Trigonal CdZnAsI from first principles

The starting structure is that of CdTe (F-43m), with half of the Cd replaced by Zn and Te replaced by equal parts of As and I in one ordered arrangement.

Method
The geometry is from PBE+D3(BJ) (GPAW, 550 eV cutoff) under symmetry constraints. Single-point runs followed with the hybrid r2SCAN0 (VASP). Values from the machine-learned potential PET-MAD-S 1.6+D3(BJ) follow a separate relaxation.

Computing times, on virtual CPUs of a shared server
Method | k-points | One run
PBE+D3(BJ) (GPAW) | 7×7×7 | 1.9 min on 2 CPUs
r2SCAN (VASP) | 7×7×7 | not given
r2SCAN0 (VASP) | 4×4×4 | not given
PET-MAD-S 1.6+D3(BJ) | n/a | under 1 s on 1 CPU
One run is the wall time to compute the 4-atom cell from scratch, at fixed geometry with those k-points, plus any analysis of its bands, orbitals and charges, which differs between methods.

Spin-orbit coupling is left out of the properties listed below, though the crystal holds I. The formation energy's elemental references include the I2 molecule.

Structure
data_CdZnAsI
_symmetry_space_group_name_H-M 'R3m'
_symmetry_Int_Tables_number 160
_cell_length_a 4.447
_cell_length_b 4.447
_cell_length_c 21.364
_cell_angle_alpha 90
_cell_angle_beta 90
_cell_angle_gamma 120
loop_
_atom_site_label
_atom_site_fract_x
_atom_site_fract_y
_atom_site_fract_z
Zn1 0 0 0.0212
As1 0 0 0.1312
Cd1 0 0 0.4709
I1 0 0 0.6267

Stability
At 0 K, PBE+D3(BJ) finds no imaginary vibration at the zone centre.

Properties
Property | Method and value
Band gap (eV) | PBE+D3(BJ) gives 0.00, r2SCAN0 gives 1.40
Formation energy (eV/atom) | PBE+D3(BJ) gives −0.249, PET-MAD-S 1.6+D3(BJ) gives −0.368
Volume per atom (Å³) | PBE+D3(BJ) gives 30.48, PET-MAD-S 1.6+D3(BJ) gives 30.09
Bulk modulus (GPa) | PET-MAD-S 1.6+D3(BJ) gives 32
Shear modulus (GPa) | PET-MAD-S 1.6+D3(BJ) gives 12

It has no band gap in PBE+D3(BJ).